Relaxed structures from a DFT study of interstitial B in Ga2O3 (R-3c)

They can include metastable forms and reference structures, such as a clean host or a free molecule. Learned potentials proposed many of the starting structures, and made any amorphous part.

A periodic cell (BGa76O114, charge +2, atomic moments summing to 0.8 μB), relaxed in r2SCAN:
191
Lattice="7.4783 10.0743 4.4812 12.4638 -1.4392 -4.4812 -4.9855 11.5135 -4.4812" pbc="T T T"
O 8.234 8.521 -7.842
O 5.745 10.218 -7.84
O 8.447 11.555 -7.837
Ga 7.485 10.09 -7.015
Ga 7.472 7.216 -6.424
Ga 4.985 11.507 -6.422
Ga 9.967 11.533 -6.424
O 11.442 5.864 -5.689
O 9.251 4.445 -5.588
O 6.517 5.756 -5.604
O 4.243 7.069 -5.598
O 9.207 7.08 -5.608
O 1.726 8.748 -5.583
O 6.722 8.775 -5.598
O 11.69 8.799 -5.607
O 3.999 10.07 -5.598
O 8.986 10.094 -5.597
O 1.732 11.381 -5.598
O 6.717 11.377 -5.594
O 11.704 11.401 -5.603
O 4.238 13.078 -5.59
O 9.206 13.108 -5.599
O 11.484 14.401 -5.588
O 6.485 14.337 -5.538
O 9.267 15.717 -5.537
Ga 7.501 4.32 -4.775
Ga 4.992 8.635 -4.774
Ga 9.96 8.645 -4.776
Ga -0.02 8.66 -4.791
Ga 2.489 12.95 -4.778
Ga 12.472 12.953 -4.777
Ga 7.495 12.893 -4.733
Ga 10.017 17.314 -4.736
Ga 12.452 1.461 -4.215
Ga 5.02 5.753 -4.199
Ga 9.996 5.758 -4.216
Ga -2.503 10.106 -4.199
Ga 2.497 10.081 -4.19
Ga 7.476 10.056 -4.178
Ga 12.462 10.068 -4.188
Ga 12.482 18.718 -4.181
Ga 4.964 14.366 -4.142
Ga 10.004 14.385 -4.141
B 12.465 4.319 -3.706
O 8.471 0.006 -3.354
O 10.742 1.339 -3.364
O 8.274 3.01 -3.365
O 5.998 4.315 -3.366
O 3.277 5.607 -3.403
O 8.277 5.618 -3.358
O 5.756 7.321 -3.36
O 10.747 7.3 -3.365
O 3.478 8.643 -3.365
O 8.471 8.626 -3.359
O 13.427 8.604 -3.364
O -1.506 8.67 -3.405
O 5.741 9.94 -3.354
O 10.73 9.934 -3.355
O 0.755 9.951 -3.365
O 3.244 11.646 -3.364
O 13.218 11.636 -3.363
O -1.747 11.672 -3.364
O 0.976 12.963 -3.365
O -1.756 14.296 -3.363
O 8.238 14.271 -3.367
O 13.224 14.258 -3.362
O 5.75 15.953 -3.37
O 15.707 15.964 -3.366
O 8.449 17.269 -3.369
O 13.451 17.274 -3.356
O 13.137 3.091 -3.286
O 11.065 4.35 -3.288
O 13.191 5.516 -3.289
O 0.745 7.255 -3.295
O 8.242 11.634 -3.346
O 5.971 12.94 -3.337
O 10.958 12.942 -3.35
O 3.238 14.265 -3.35
O 10.737 15.971 -3.338
O 10.733 18.59 -3.348
Ga 2.553 7.19 -2.575
Ga -2.514 7.252 -2.577
Ga 5.023 2.878 -2.538
Ga 9.981 2.865 -2.504
Ga 14.964 2.893 -2.5
Ga 7.491 7.182 -2.535
Ga 12.45 7.196 -2.504
Ga -0.014 11.547 -2.542
Ga 4.977 11.502 -2.532
Ga 9.984 11.503 -2.524
Ga 14.938 11.488 -2.536
Ga 2.48 15.828 -2.524
Ga 7.479 15.831 -2.535
Ga 12.478 15.831 -2.533
Ga 9.975 20.162 -2.525
Ga 2.568 4.262 -1.973
Ga 0.012 8.73 -1.976
Ga 17.362 12.918 -1.975
Ga 4.981 0.017 -1.941
Ga 7.5 4.314 -1.947
Ga 5.006 8.634 -1.941
Ga 9.969 8.641 -1.94
Ga 14.943 8.625 -1.945
Ga 2.482 12.941 -1.946
Ga 7.475 12.936 -1.928
Ga 12.482 12.948 -1.944
Ga 0.006 17.271 -1.94
Ga 4.976 17.281 -1.933
Ga 9.987 17.273 -1.932
Ga 12.463 4.317 -1.364
Ga -0.001 5.756 -1.409
O -0.828 4.097 -1.206
O 1.849 5.872 -1.208
O 4.222 1.589 -1.121
O 1.497 2.911 -1.105
O 6.515 2.879 -1.122
O 4.268 4.19 -1.124
O 9.243 4.183 -1.12
O 6.742 5.881 -1.117
O 11.669 5.925 -1.057
O 16.703 5.885 -1.115
O 4.02 7.198 -1.125
O 8.989 7.206 -1.114
O 13.96 7.176 -1.12
O 1.717 8.479 -1.107
O 6.732 8.501 -1.117
O 11.702 8.503 -1.108
O 16.68 8.492 -1.118
O 4.218 10.191 -1.122
O 9.215 10.212 -1.118
O 14.192 10.193 -1.12
O 1.501 11.5 -1.124
O 6.493 11.502 -1.115
O 11.485 11.521 -1.116
O 16.452 11.482 -1.123
O 4.212 12.807 -1.129
O 9.208 12.843 -1.1
O 14.221 12.821 -1.122
O 1.745 14.52 -1.117
O 6.712 14.52 -1.128
O 11.732 14.515 -1.13
O 4.028 15.83 -1.1
O 8.998 15.821 -1.128
O 1.745 17.14 -1.117
O 6.729 17.15 -1.13
O 4.223 18.849 -1.118
O 6.493 20.171 -1.13
Ga 2.48 1.458 -0.291
Ga 5.001 5.764 -0.294
Ga 9.912 5.774 -0.254
Ga 2.483 10.058 -0.292
Ga 7.475 10.069 -0.294
Ga 12.464 10.08 -0.294
Ga 17.448 10.057 -0.294
Ga 4.973 14.359 -0.307
Ga 10.007 14.397 -0.305
Ga 2.492 18.719 -0.294
Ga 7.479 15.832 0.18
Ga 4.979 2.889 0.295
Ga 2.481 7.179 0.264
Ga 7.465 7.207 0.302
Ga 12.454 7.23 0.338
Ga 4.963 11.488 0.283
Ga 9.976 11.509 0.292
Ga 14.968 11.513 0.297
Ga 2.489 15.836 0.292
O 5.731 4.454 1.128
O 3.44 5.756 1.117
O 8.449 5.756 1.134
O 5.729 7.062 1.122
O 10.715 7.07 1.143
O 3.221 8.737 1.123
O 8.23 8.769 1.125
O 13.228 8.776 1.132
O 5.956 10.067 1.12
O 10.956 10.079 1.119
O 3.23 11.363 1.117
O 8.239 11.378 1.115
O 13.231 11.386 1.12
O 5.709 13.07 1.078
O 10.734 13.082 1.118
O 3.471 14.39 1.117
O 8.402 14.439 1.19
O 5.815 15.729 1.191
Ga 4.969 8.633 1.945
Ga 9.964 8.649 1.949
Ga 7.441 12.904 1.907
Ga 7.469 10.06 2.536
O 6.49 8.632 3.362
O 9.209 9.962 3.359
O 6.716 11.629 3.355

A periodic cell (BGa32O48, charge +3), relaxed in HSE06:
81
Lattice="-4.9855 -8.6352 0 -9.971 0 0 -4.9855 -2.8784 -8.9624" pbc="T T T"
Ga -7.477 -4.321 -8.93
Ga -14.993 -8.673 -8.652
Ga -9.924 -8.651 -8.652
Ga -12.474 -4.273 -8.648
O -11.744 -8.647 -7.91
O -14.084 -7.093 -7.909
O -11.556 -5.841 -7.9
O -13.95 -10.076 -7.842
O -8.984 -10.076 -7.843
O -16.696 -8.77 -7.842
O -9.229 -7.044 -7.843
O -6.576 -5.672 -7.777
O -14.213 -4.472 -7.842
O -9.091 -4.42 -7.77
O -6.758 -2.852 -7.783
O -11.712 -2.743 -7.84
Ga -7.491 -7.246 -7.032
Ga -4.941 -2.867 -7.034
Ga -10.007 -2.845 -7.03
Ga -12.466 -7.197 -6.752
Ga -17.45 -10.078 -6.407
Ga -12.498 -10.012 -6.41
Ga -14.886 -5.759 -6.409
Ga -10.016 -5.823 -6.411
Ga -7.487 -4.323 -6.269
O -8.253 -5.902 -5.661
O -5.733 -4.198 -5.666
O -8.459 -2.862 -5.66
O -15.706 -10.207 -5.607
O -10.761 -10.208 -5.637
O -8.24 -8.505 -5.608
O -15.922 -7.167 -5.635
O -10.711 -4.22 -5.635
O -13.45 -2.888 -5.607
O -13.236 -8.503 -5.537
O -10.953 -7.215 -5.532
O -13.209 -5.881 -5.536
Ga -9.963 -8.674 -4.762
Ga -14.993 -8.626 -4.762
Ga -12.437 -4.294 -4.762
Ga -7.504 -7.129 -4.227
Ga -9.9 -2.891 -4.226
Ga -5.032 -2.936 -4.228
Ga -12.462 -7.199 -4.012
O -6.511 -8.582 -3.4
O -9.204 -7.308 -3.361
O -6.784 -5.519 -3.362
O -8.865 -4.318 -3.36
B -7.477 -4.318 -3.36
O -4.027 -4.319 -3.362
O -6.784 -3.117 -3.36
O -11.654 -3.024 -3.399
O -9.205 -1.329 -3.359
O -4.27 -1.349 -3.399
O -11.497 -8.693 -3.321
O -14.239 -7.289 -3.322
O -11.655 -5.612 -3.322
Ga -2.493 -1.44 -2.71
Ga -9.899 -5.748 -2.495
Ga -5.031 -5.703 -2.495
Ga -7.505 -1.51 -2.492
Ga -14.948 -8.601 -1.958
Ga -10.008 -8.65 -1.958
Ga -12.435 -4.345 -1.958
O -8.249 -8.779 -1.188
O -3.237 -2.762 -1.184
O -10.951 -1.427 -1.185
O -13.224 -8.776 -1.113
O -10.723 -7.072 -1.114
O -5.776 -7.069 -1.087
O -13.447 -5.752 -1.114
O -8.459 -5.782 -1.06
O -10.707 -4.422 -1.087
O -5.727 -4.442 -1.06
O -8.247 -2.746 -1.056
O -5.949 -1.472 -1.083
Ga -7.48 -4.327 -0.45
Ga -7.512 -7.269 -0.312
Ga -12.465 -7.199 -0.315
Ga -4.913 -2.881 -0.315
Ga -10.009 -2.819 -0.313

A periodic cell (BGa32O48, charge +2, net moment 1 μB), relaxed in HSE06:
81
Lattice="-4.9855 -8.6352 0 -9.971 0 0 -4.9855 -2.8784 -8.9624" pbc="T T T"
Ga -7.478 -4.321 -8.8
Ga -9.957 -8.661 -8.63
Ga -14.984 -8.638 -8.631
Ga -12.45 -4.295 -8.63
O -13.973 -10.055 -7.857
O -9.235 -7.075 -7.856
O -14.182 -4.461 -7.857
O -8.983 -10.084 -7.838
O -16.702 -8.767 -7.837
O -11.715 -8.759 -7.831
O -14.193 -7.063 -7.831
O -11.482 -5.767 -7.831
O -6.551 -5.709 -7.776
O -9.138 -4.426 -7.77
O -6.74 -2.818 -7.778
O -11.705 -2.739 -7.836
Ga -12.464 -7.198 -6.953
Ga -7.508 -7.236 -7.044
Ga -4.939 -2.887 -7.045
Ga -9.989 -2.836 -7.043
Ga -17.45 -10.077 -6.398
Ga -12.458 -9.988 -6.42
Ga -14.884 -5.809 -6.42
Ga -10.052 -5.8 -6.419
Ga -7.483 -4.322 -5.876
O -8.294 -5.977 -5.686
O -5.642 -4.201 -5.69
O -8.504 -2.786 -5.686
O -15.718 -10.193 -5.595
O -10.748 -10.236 -5.578
O -13.242 -8.481 -5.572
O -8.246 -8.523 -5.595
O -15.951 -7.167 -5.576
O -10.967 -7.232 -5.57
O -13.184 -5.887 -5.572
O -10.695 -4.197 -5.576
O -13.43 -2.884 -5.594
Ga -9.971 -8.667 -4.765
Ga -14.982 -8.625 -4.765
Ga -12.441 -4.305 -4.765
Ga -7.495 -7.173 -4.205
Ga -9.942 -2.878 -4.205
Ga -4.999 -2.907 -4.207
Ga -12.464 -7.198 -4.13
B -7.478 -4.317 -3.688
O -6.506 -8.607 -3.363
O -9.205 -7.309 -3.356
O -4.025 -4.32 -3.357
O -11.678 -3.016 -3.362
O -9.206 -1.325 -3.355
O -4.253 -1.332 -3.363
O -11.491 -8.666 -3.337
O -14.22 -7.306 -3.336
O -11.681 -5.618 -3.335
O -6.807 -5.545 -3.277
O -8.877 -4.286 -3.278
O -6.751 -3.122 -3.28
Ga -2.494 -1.44 -2.616
Ga -9.96 -5.776 -2.503
Ga -4.975 -5.741 -2.503
Ga -7.5 -1.443 -2.503
Ga -9.987 -8.651 -1.938
Ga -14.961 -8.618 -1.938
Ga -12.445 -4.325 -1.938
Ga -7.479 -4.322 -1.366
O -13.222 -8.77 -1.116
O -8.24 -8.774 -1.137
O -10.727 -7.073 -1.117
O -5.767 -7.066 -1.094
O -13.444 -5.755 -1.114
O -8.481 -5.795 -1.056
O -5.702 -4.453 -1.057
O -10.709 -4.433 -1.094
O -3.245 -2.755 -1.136
O -8.254 -2.718 -1.057
O -5.959 -1.466 -1.092
O -10.953 -1.437 -1.136
Ga -12.465 -7.199 -0.31
Ga -7.493 -7.249 -0.259
Ga -4.937 -2.87 -0.259
Ga -10.005 -2.845 -0.26

A periodic cell (BGa32O48, charge +1), relaxed in HSE06:
81
Lattice="-4.9855 -8.6352 0 -9.971 0 0 -4.9855 -2.8784 -8.9624" pbc="T T T"
Ga -7.478 -4.321 -8.761
Ga -9.964 -8.659 -8.635
Ga -14.98 -8.633 -8.636
Ga -12.447 -4.302 -8.636
O -13.986 -10.055 -7.88
O -9.23 -7.086 -7.877
O -14.174 -4.451 -7.879
O -8.983 -10.081 -7.836
O -16.7 -8.769 -7.835
O -11.714 -8.758 -7.821
O -14.192 -7.065 -7.823
O -11.485 -5.768 -7.822
O -6.521 -5.737 -7.833
O -9.18 -4.441 -7.83
O -6.732 -2.78 -7.833
O -11.709 -2.741 -7.835
Ga -7.505 -7.23 -7.06
Ga -4.946 -2.888 -7.063
Ga -9.985 -2.843 -7.062
Ga -12.464 -7.199 -6.958
Ga -17.449 -10.077 -6.389
Ga -12.467 -9.996 -6.441
Ga -14.885 -5.799 -6.442
Ga -10.041 -5.803 -6.44
O -5.595 -4.176 -5.756
O -8.548 -2.761 -5.751
O -8.295 -6.027 -5.749
O -15.73 -10.184 -5.586
O -10.764 -10.242 -5.569
O -13.246 -8.481 -5.577
O -8.248 -8.537 -5.586
O -15.948 -7.15 -5.569
O -10.965 -7.235 -5.575
O -13.183 -5.885 -5.576
Ga -7.479 -4.322 -5.632
O -10.682 -4.208 -5.569
O -13.415 -2.877 -5.585
Ga -9.97 -8.67 -4.767
Ga -14.986 -8.623 -4.768
Ga -12.438 -4.303 -4.768
Ga -7.497 -7.15 -4.205
Ga -9.924 -2.886 -4.207
Ga -5.015 -2.918 -4.208
Ga -12.464 -7.198 -4.139
B -7.476 -4.312 -3.71
O -6.507 -8.601 -3.363
O -9.21 -7.299 -3.359
O -4.031 -4.329 -3.361
O -11.673 -3.017 -3.362
O -9.196 -1.326 -3.359
O -4.256 -1.335 -3.362
O -11.492 -8.665 -3.341
O -14.219 -7.305 -3.341
O -11.682 -5.62 -3.34
O -6.827 -5.572 -3.165
O -8.888 -4.253 -3.169
O -6.718 -3.128 -3.169
Ga -2.494 -1.44 -2.602
Ga -9.957 -5.761 -2.495
Ga -4.989 -5.745 -2.495
Ga -7.49 -1.451 -2.494
Ga -14.958 -8.622 -1.946
Ga -9.985 -8.645 -1.945
Ga -12.451 -4.327 -1.945
Ga -7.479 -4.323 -1.438
O -13.222 -8.763 -1.123
O -8.242 -8.778 -1.147
O -10.734 -7.075 -1.123
O -5.753 -7.072 -1.089
O -13.439 -5.761 -1.122
O -10.722 -4.442 -1.091
O -3.241 -2.755 -1.146
O -10.956 -1.433 -1.146
O -5.961 -1.45 -1.089
O -8.486 -5.791 -1.031
O -5.703 -4.458 -1.03
O -8.248 -2.717 -1.031
Ga -7.489 -7.25 -0.273
Ga -12.465 -7.199 -0.308
Ga -4.938 -2.865 -0.272
Ga -10.008 -2.848 -0.273

A periodic cell (BGa32O48, net moment 1 μB), relaxed in HSE06:
81
Lattice="-4.9855 -8.6352 0 -9.971 0 0 -4.9855 -2.8784 -8.9624" pbc="T T T"
Ga -7.479 -4.321 -8.751
Ga -9.962 -8.66 -8.637
Ga -14.982 -8.635 -8.637
Ga -12.448 -4.3 -8.637
O -13.988 -10.056 -7.878
O -9.229 -7.088 -7.875
O -14.174 -4.449 -7.876
O -8.984 -10.082 -7.838
O -16.7 -8.77 -7.835
O -11.714 -8.756 -7.827
O -14.191 -7.066 -7.827
O -11.487 -5.769 -7.828
O -6.522 -5.739 -7.83
O -9.184 -4.438 -7.828
O -6.731 -2.78 -7.828
O -11.71 -2.74 -7.834
Ga -7.504 -7.231 -7.054
Ga -4.946 -2.886 -7.057
Ga -9.987 -2.843 -7.055
Ga -12.464 -7.198 -6.964
Ga -17.449 -10.078 -6.393
Ga -12.468 -9.998 -6.442
Ga -14.886 -5.796 -6.443
Ga -10.038 -5.803 -6.441
O -8.295 -6.034 -5.74
O -5.588 -4.175 -5.746
O -8.552 -2.755 -5.74
O -15.731 -10.18 -5.591
O -10.762 -10.241 -5.574
O -13.247 -8.481 -5.583
O -8.249 -8.541 -5.591
O -10.964 -7.235 -5.578
O -15.946 -7.149 -5.571
O -13.182 -5.884 -5.582
Ga -7.479 -4.321 -5.632
O -10.683 -4.208 -5.574
O -13.413 -2.878 -5.588
Ga -9.97 -8.671 -4.769
Ga -14.986 -8.622 -4.769
Ga -12.436 -4.303 -4.769
Ga -7.497 -7.153 -4.203
Ga -9.925 -2.884 -4.205
Ga -5.013 -2.918 -4.206
Ga -12.464 -7.198 -4.147
B -7.478 -4.313 -3.713
O -6.508 -8.603 -3.362
O -9.214 -7.304 -3.356
O -4.025 -4.33 -3.361
O -11.673 -3.017 -3.36
O -9.199 -1.32 -3.356
O -4.257 -1.335 -3.36
O -11.495 -8.665 -3.347
O -14.217 -7.303 -3.343
O -11.681 -5.622 -3.343
O -6.83 -5.571 -3.167
O -8.889 -4.251 -3.169
O -6.717 -3.127 -3.173
Ga -2.494 -1.441 -2.596
Ga -9.958 -5.762 -2.498
Ga -4.989 -5.745 -2.498
Ga -7.489 -1.45 -2.497
Ga -14.957 -8.622 -1.944
Ga -9.985 -8.646 -1.944
Ga -12.45 -4.328 -1.945
Ga -7.478 -4.323 -1.437
O -13.222 -8.762 -1.12
O -8.24 -8.778 -1.142
O -10.734 -7.077 -1.121
O -5.754 -7.071 -1.093
O -13.436 -5.76 -1.118
O -10.719 -4.443 -1.095
O -3.241 -2.756 -1.143
O -5.963 -1.451 -1.093
O -10.954 -1.433 -1.138
O -8.488 -5.792 -1.032
O -5.7 -4.46 -1.034
O -8.248 -2.713 -1.034
Ga -12.465 -7.199 -0.307
Ga -7.487 -7.249 -0.272
Ga -4.939 -2.864 -0.272
Ga -10.008 -2.849 -0.272

A periodic cell (BGa32O48, charge +2, net moment 1 μB), relaxed in HSE06:
81
Lattice="-4.9855 -8.6352 0 -9.971 0 0 -4.9855 -2.8784 -8.9624" pbc="T T T"
Ga -7.479 -4.321 -8.935
Ga -15.013 -8.672 -8.64
Ga -9.913 -8.668 -8.639
Ga -12.466 -4.253 -8.638
O -13.963 -10.068 -7.837
O -8.971 -10.101 -7.842
O -11.649 -8.88 -7.806
O -16.723 -8.77 -7.841
O -14.334 -7.058 -7.807
O -9.23 -7.059 -7.835
O -6.624 -5.658 -7.765
O -11.41 -5.649 -7.808
O -14.2 -4.463 -7.836
O -9.062 -4.386 -7.762
O -6.747 -2.905 -7.766
O -11.698 -2.72 -7.841
Ga -7.504 -7.24 -7.024
Ga -4.937 -2.881 -7.025
Ga -9.995 -2.836 -7.024
Ga -12.465 -7.198 -6.932
Ga -17.451 -10.077 -6.412
Ga -12.47 -10.004 -6.381
Ga -14.891 -5.789 -6.38
Ga -10.033 -5.802 -6.38
Ga -7.482 -4.32 -6.296
O -5.729 -4.223 -5.65
O -10.742 -10.252 -5.583
O -15.707 -10.194 -5.606
O -13.248 -8.477 -5.577
O -8.251 -8.512 -5.607
O -15.968 -7.163 -5.582
O -10.967 -7.237 -5.574
O -13.179 -5.884 -5.576
O -8.271 -5.889 -5.648
O -10.683 -4.182 -5.583
O -13.437 -2.893 -5.605
O -8.44 -2.85 -5.647
Ga -9.97 -8.675 -4.77
Ga -14.99 -8.62 -4.77
Ga -12.433 -4.301 -4.769
Ga -7.506 -7.131 -4.221
Ga -9.9 -2.889 -4.22
Ga -5.029 -2.937 -4.221
Ga -12.464 -7.197 -4.114
O -6.512 -8.591 -3.389
O -9.21 -7.304 -3.368
B -7.478 -4.318 -3.36
O -4.027 -4.327 -3.368
O -11.661 -3.019 -3.388
O -9.199 -1.323 -3.367
O -4.263 -1.345 -3.388
O -11.498 -8.681 -3.345
O -14.23 -7.291 -3.344
O -11.663 -5.617 -3.344
O -6.79 -5.518 -3.346
O -8.863 -4.315 -3.345
O -6.783 -3.121 -3.346
Ga -2.493 -1.44 -2.699
Ga -9.919 -5.748 -2.494
Ga -5.021 -5.72 -2.494
Ga -7.496 -1.491 -2.493
Ga -14.948 -8.611 -1.966
Ga -9.999 -8.644 -1.966
Ga -12.446 -4.341 -1.965
O -8.24 -8.763 -1.18
O -3.255 -2.761 -1.178
O -10.944 -1.442 -1.178
O -13.222 -8.768 -1.119
O -10.73 -7.074 -1.119
O -5.77 -7.078 -1.109
O -13.442 -5.758 -1.117
O -8.484 -5.802 -1.055
O -5.695 -4.453 -1.056
O -10.72 -4.425 -1.11
O -8.257 -2.711 -1.054
O -5.947 -1.461 -1.107
Ga -7.479 -4.322 -0.539
Ga -7.493 -7.262 -0.267
Ga -12.465 -7.199 -0.32
Ga -4.927 -2.865 -0.268
Ga -10.016 -2.838 -0.267

A periodic cell (BGa32O48, charge -1), relaxed in HSE06:
81
Lattice="-4.9855 -8.6352 0 -9.971 0 0 -4.9855 -2.8784 -8.9624" pbc="T T T"
Ga -9.98 -8.577 -8.71
Ga -12.457 -4.332 -8.667
Ga -7.472 -4.336 -8.72
Ga -14.939 -8.621 -8.645
O -9.012 -10 -7.972
O -13.963 -10.077 -7.86
O -11.706 -8.748 -7.866
O -9.184 -7.046 -7.865
O -6.496 -5.743 -7.863
O -14.238 -4.46 -7.929
O -9.175 -4.45 -7.901
O -11.622 -2.809 -7.931
O -6.778 -2.742 -7.893
O -16.666 -8.732 -7.795
O -14.198 -7.065 -7.835
O -11.471 -5.758 -7.842
Ga -5.038 -2.748 -7.342
Ga -12.473 -7.194 -7.025
Ga -7.452 -7.116 -7.007
Ga -9.931 -2.919 -7.028
Ga -9.93 -5.829 -6.468
Ga -12.482 -10.056 -6.409
Ga -14.949 -5.664 -6.37
Ga -17.211 -9.81 -6.297
O -4.106 -3.237 -5.873
O -10.794 -10.166 -5.618
O -15.456 -10.121 -5.586
O -13.176 -8.49 -5.59
O -8.237 -8.366 -5.585
O -15.904 -7.179 -5.594
O -10.924 -7.215 -5.601
O -13.195 -5.949 -5.613
O -8.247 -5.919 -5.601
O -10.456 -4.256 -5.613
B -12.848 -2.861 -5.595
O -8.416 -2.857 -5.596
O -5.972 -4.367 -5.471
Ga -9.957 -8.692 -4.796
Ga -12.187 -4.491 -4.774
Ga -7.628 -4.359 -4.761
Ga -14.883 -8.549 -4.749
Ga -12.425 -7.24 -4.196
Ga -7.477 -7.191 -4.16
Ga -5.122 -3.022 -4.224
Ga -9.928 -2.799 -4.166
O -4.204 -1.393 -3.48
O -6.481 -8.641 -3.38
O -14.161 -7.319 -3.353
O -11.667 -5.661 -3.365
O -11.458 -8.641 -3.341
O -9.216 -7.33 -3.329
O -6.757 -5.677 -3.262
O -8.999 -4.311 -3.334
O -4.046 -4.324 -3.298
O -6.766 -3.013 -3.314
O -9.162 -1.271 -3.311
O -11.531 -2.966 -3.16
Ga -2.499 -1.442 -2.584
Ga -9.952 -5.759 -2.495
Ga -4.981 -5.762 -2.545
Ga -7.452 -1.437 -2.51
Ga -9.974 -8.614 -1.952
Ga -12.471 -4.292 -1.957
Ga -14.945 -8.645 -1.937
Ga -7.467 -4.318 -1.933
O -8.236 -8.761 -1.177
O -5.935 -1.448 -1.168
O -13.208 -8.763 -1.112
O -10.729 -7.06 -1.107
O -5.751 -7.077 -1.143
O -13.407 -5.745 -1.135
O -8.462 -5.746 -1.104
O -10.73 -4.471 -1.085
O -5.742 -4.433 -1.089
O -8.221 -2.763 -1.104
O -3.25 -2.736 -1.138
O -10.941 -1.403 -1.082
Ga -12.46 -7.203 -0.265
Ga -7.49 -7.192 -0.323
Ga -9.969 -2.883 -0.301
Ga -4.972 -2.852 -0.32

A periodic cell (BGa32O48, net moment 1 μB), relaxed in HSE06:
81
Lattice="-4.9855 -8.6352 0 -9.971 0 0 -4.9855 -2.8784 -8.9624" pbc="T T T"
Ga -14.977 -8.634 -8.734
Ga -12.466 -4.317 -8.666
Ga -9.971 -8.618 -8.61
Ga -7.478 -4.329 -8.619
O -14.001 -10.059 -7.928
O -16.697 -8.755 -7.882
O -11.745 -8.769 -7.875
O -14.235 -7.07 -7.889
O -14.201 -4.457 -7.876
O -11.732 -2.708 -7.912
O -8.996 -10.065 -7.835
O -11.542 -5.764 -7.792
O -6.541 -5.771 -7.77
O -9.226 -4.435 -7.832
O -6.708 -2.755 -7.844
O -9.231 -7.06 -7.745
Ga -9.983 -2.846 -7.109
Ga -12.544 -7.234 -7.03
Ga -7.495 -7.244 -7
Ga -4.974 -2.874 -7.034
Ga -12.45 -10.02 -6.479
Ga -17.461 -10.063 -6.433
Ga -14.987 -5.768 -6.446
Ga -10.287 -5.7 -6.285
O -11.003 -3.907 -5.725
O -8.462 -2.79 -5.728
O -10.743 -10.2 -5.598
O -15.732 -10.101 -5.638
O -13.295 -8.522 -5.64
O -8.228 -8.48 -5.607
O -11.114 -7.36 -5.619
O -15.933 -7.194 -5.582
O -13.271 -5.892 -5.616
O -5.665 -4.159 -5.623
O -13.481 -2.831 -5.601
O -7.962 -5.772 -5.225
Ga -14.962 -8.61 -4.778
Ga -9.961 -8.644 -4.781
Ga -12.564 -4.316 -4.765
Ga -7.332 -4.009 -4.849
B -9.217 -5.409 -4.609
Ga -10.112 -2.773 -4.307
Ga -12.489 -7.257 -4.201
Ga -4.928 -2.859 -4.166
Ga -7.362 -7.19 -4.042
O -8.994 -4.23 -3.753
O -11.828 -5.658 -3.359
O -6.674 -3.005 -3.356
O -9.23 -1.337 -3.38
O -11.499 -8.686 -3.343
O -6.474 -8.676 -3.313
O -9.13 -7.565 -3.307
O -14.197 -7.359 -3.349
O -4.017 -4.315 -3.341
O -11.734 -3.003 -3.336
O -4.215 -1.377 -3.309
O -6.635 -5.645 -3.158
Ga -10.062 -5.97 -2.624
Ga -4.907 -5.793 -2.478
Ga -7.51 -1.47 -2.545
Ga -2.495 -1.467 -2.485
Ga -14.964 -8.67 -1.923
Ga -9.971 -8.745 -1.918
Ga -7.371 -4.392 -1.87
Ga -12.452 -4.324 -1.931
O -10.747 -7.117 -1.175
O -8.476 -5.78 -1.183
O -10.71 -4.471 -1.17
O -8.233 -2.829 -1.193
O -13.229 -8.807 -1.128
O -8.226 -8.817 -1.086
O -5.718 -7.113 -1.069
O -13.436 -5.765 -1.101
O -3.233 -2.787 -1.066
O -10.941 -1.479 -1.097
O -5.976 -1.496 -1.077
O -5.691 -4.438 -1.014
Ga -12.476 -7.218 -0.313
Ga -7.483 -7.216 -0.33
Ga -9.953 -2.911 -0.338
Ga -4.943 -2.883 -0.194

A periodic cell (BGa32O48, charge +3), relaxed in DD-RSH-CAM:
81
Lattice="-4.9855 -8.6352 0 -9.971 0 0 -4.9855 -2.8784 -8.9624" pbc="T T T"
Ga -7.477 -4.321 -8.936
Ga -14.991 -8.67 -8.651
Ga -9.927 -8.65 -8.652
Ga -12.473 -4.276 -8.648
O -11.747 -8.644 -7.906
O -14.081 -7.091 -7.905
O -11.556 -5.845 -7.897
O -13.955 -10.077 -7.842
O -8.985 -10.076 -7.843
O -16.695 -8.769 -7.842
O -9.226 -7.048 -7.843
O -6.576 -5.668 -7.781
O -14.211 -4.467 -7.841
O -9.087 -4.421 -7.774
O -6.761 -2.855 -7.787
O -11.711 -2.744 -7.84
Ga -7.49 -7.243 -7.032
Ga -4.944 -2.866 -7.035
Ga -10.004 -2.847 -7.031
Ga -12.466 -7.197 -6.746
Ga -17.45 -10.078 -6.41
Ga -12.502 -10.016 -6.415
Ga -14.886 -5.755 -6.414
Ga -10.011 -5.824 -6.415
Ga -7.487 -4.323 -6.285
O -8.247 -5.903 -5.68
O -5.734 -4.192 -5.686
O -8.464 -2.867 -5.679
O -15.704 -10.209 -5.61
O -10.765 -10.207 -5.635
O -8.239 -8.503 -5.612
O -15.92 -7.164 -5.633
O -10.709 -4.224 -5.633
O -13.452 -2.889 -5.611
O -13.235 -8.504 -5.541
O -10.953 -7.215 -5.537
O -13.209 -5.881 -5.54
Ga -9.963 -8.676 -4.762
Ga -14.994 -8.625 -4.762
Ga -12.436 -4.294 -4.762
Ga -7.504 -7.13 -4.236
Ga -9.901 -2.892 -4.235
Ga -5.032 -2.935 -4.237
Ga -12.463 -7.198 -4.011
O -6.509 -8.588 -3.406
O -9.201 -7.302 -3.361
O -6.787 -5.514 -3.361
O -8.859 -4.318 -3.36
B -7.477 -4.318 -3.36
O -4.034 -4.319 -3.363
O -6.787 -3.121 -3.36
O -11.661 -3.023 -3.404
O -9.202 -1.334 -3.359
O -4.267 -1.344 -3.405
O -11.494 -8.687 -3.316
O -14.236 -7.293 -3.316
O -11.661 -5.613 -3.316
Ga -2.493 -1.44 -2.71
Ga -9.899 -5.747 -2.486
Ga -5.031 -5.703 -2.486
Ga -7.504 -1.509 -2.483
Ga -10.009 -8.651 -1.959
Ga -14.948 -8.601 -1.959
Ga -12.434 -4.346 -1.959
O -8.249 -8.777 -1.183
O -3.237 -2.763 -1.179
O -10.95 -1.428 -1.181
O -13.223 -8.778 -1.11
O -10.721 -7.071 -1.111
O -5.78 -7.07 -1.089
O -13.45 -5.752 -1.111
O -10.706 -4.419 -1.088
O -5.947 -1.475 -1.084
O -8.464 -5.777 -1.04
O -5.729 -4.448 -1.041
O -8.241 -2.744 -1.037
Ga -7.48 -4.327 -0.435
Ga -7.515 -7.265 -0.306
Ga -12.465 -7.199 -0.311
Ga -4.914 -2.885 -0.309
Ga -10.004 -2.818 -0.307
